Relaxed structures: PbAg2GeO4

In PbAg2GeO4, every Ag atom was replaced by Na, Cu or Au. Each began in the structure of PbAg2GeO4, and the atoms and the lattice relaxed within its symmetry.

PbNa2GeO4 (started in I222), unstable to distortion according to a learned potential, relaxed in PBEsol (VASP):
{"group": "I-42m", "cell": {"a": 5.796, "c": 6.638}, "sites": [["Ge", "2b", 0, 0, 0.5], ["Na", "4d", 0, 0.5, 0.25], ["O", "8i", 0.1785, 0.1785, 0.3477], ["Pb", "2a", 0, 0, 0]]}

PbNa2GeO4 (started in I222), unstable to distortion according to a learned potential, relaxed in HSE06 (VASP):
{"group": "I-42m", "cell": {"a": 5.779, "c": 6.729}, "sites": [["Ge", "2b", 0, 0, 0.5], ["Na", "4d", 0, 0.5, 0.25], ["O", "8i", 0.178, 0.178, 0.3515], ["Pb", "2a", 0, 0, 0]]}

PbCu2GeO4 (I222), relaxed in PBEsol (VASP):
{"group": "I222", "cell": {"a": 5.405, "b": 5.413, "c": 7.032}, "sites": [["Cu", "4i", 0, 0, 0.3141], ["Ge", "2d", 0, 0.5, 0], ["O", "8k", 0.1894, 0.3198, 0.1553], ["Pb", "2b", 0, 0.5, 0.5]]}

PbCu2GeO4 (I222), relaxed in HSE06 (VASP):
{"group": "I222", "cell": {"a": 5.429, "b": 5.547, "c": 7.032}, "sites": [["Cu", "4i", 0, 0, 0.3077], ["Ge", "2d", 0, 0.5, 0], ["O", "8k", 0.189, 0.3239, 0.1503], ["Pb", "2b", 0, 0.5, 0.5]]}

PbAu2GeO4 (I222), unstable to distortion according to a learned potential, relaxed in PBEsol (VASP):
{"group": "I222", "cell": {"a": 5.605, "b": 6.628, "c": 6.931}, "sites": [["Au", "4g", 0, 0.2944, 0], ["Ge", "2c", 0, 0, 0.5], ["O", "8k", 0.1775, 0.1749, 0.6375], ["Pb", "2b", 0, 0.5, 0.5]]}

PbAu2GeO4 (I222), unstable to distortion according to a learned potential, relaxed in HSE06 (VASP):
{"group": "I222", "cell": {"a": 5.671, "b": 6.604, "c": 7.406}, "sites": [["Au", "4g", 0, 0.2911, 0], ["Ge", "2c", 0, 0, 0.5], ["O", "8k", 0.1768, 0.1759, 0.6223], ["Pb", "2b", 0, 0.5, 0.5]]}

PbNa2GeO4 (I222), held on the lattice of PbAg2GeO4, relaxed in r2SCAN (VASP):
{"group": "I222", "cell": {"a": 5.946, "b": 6.036, "c": 6.615}, "sites": [["Ge", "2b", 0, 0.5, 0.5], ["Na", "4i", 0, 0, 0.2501], ["O", "8k", 0.1712, 0.3293, 0.3428], ["Pb", "2d", 0, 0.5, 0]]}

PbNa2GeO4 (I222), held on the lattice of PbAg2GeO4, relaxed in PBEsol (VASP):
{"group": "I222", "cell": {"a": 5.796, "b": 5.972, "c": 6.713}, "sites": [["Ge", "2b", 0, 0.5, 0.5], ["Na", "4i", 0, 0, 0.2504], ["O", "8k", 0.1752, 0.3253, 0.3463], ["Pb", "2d", 0, 0.5, 0]]}
